Relaxed structures: HfTiO4

The Ti and Hf atoms of HfTiO4 were arranged in different patterns on the sites that they share. All patterns used one cell of 12 atoms with 4 of these sites, and the atoms and the lattice relaxed.

HfTiO4 (C2/m), C2/m order with 25% unlike pairs, relaxed in PBE (GPAW):
{"group": "C2/m", "cell": {"a": 10.961, "b": 3.966, "c": 7.751, "beta": 110.5}, "sites": [["Hf", "4i", 0.1231, 0, 0.931], ["O", "4i", 0.0812, 0, 0.6521], ["O", "4i", 0.0818, 0, 0.1769], ["O", "4i", 0.1697, 0.5, 0.962], ["O", "4i", 0.1758, 0.5, 0.4612], ["Ti", "4i", 0.134, 0, 0.446]]}

HfTiO4 (Cm), relaxed in PBE (GPAW):
{"group": "Cm", "cell": {"a": 10.837, "b": 3.929, "c": 3.963, "beta": 111.01}, "sites": [["Hf", "2a", 0.1244, 0, 0.8892], ["O", "2a", 0.0695, 0, 0.3352], ["O", "2a", 0.1776, 0.5, 0.9472], ["O", "2a", 0.3367, 0, 0.1131], ["O", "2a", 0.4103, 0.5, 0.6744], ["Ti", "2a", 0.3743, 0.5, 0.1812]]}

HfTiO4 (C2/m), C2/m order with 75% unlike pairs, relaxed in PBE (GPAW):
{"group": "C2/m", "cell": {"a": 10.901, "b": 3.926, "c": 7.83, "beta": 111.11}, "sites": [["Hf", "4i", 0.1338, 0.5, 0.1916], ["O", "4i", 0.0774, 0.5, 0.9084], ["O", "4i", 0.0806, 0.5, 0.4209], ["O", "4i", 0.1548, 0, 0.7037], ["O", "4i", 0.1873, 0, 0.2174], ["Ti", "4i", 0.1159, 0.5, 0.6841]]}
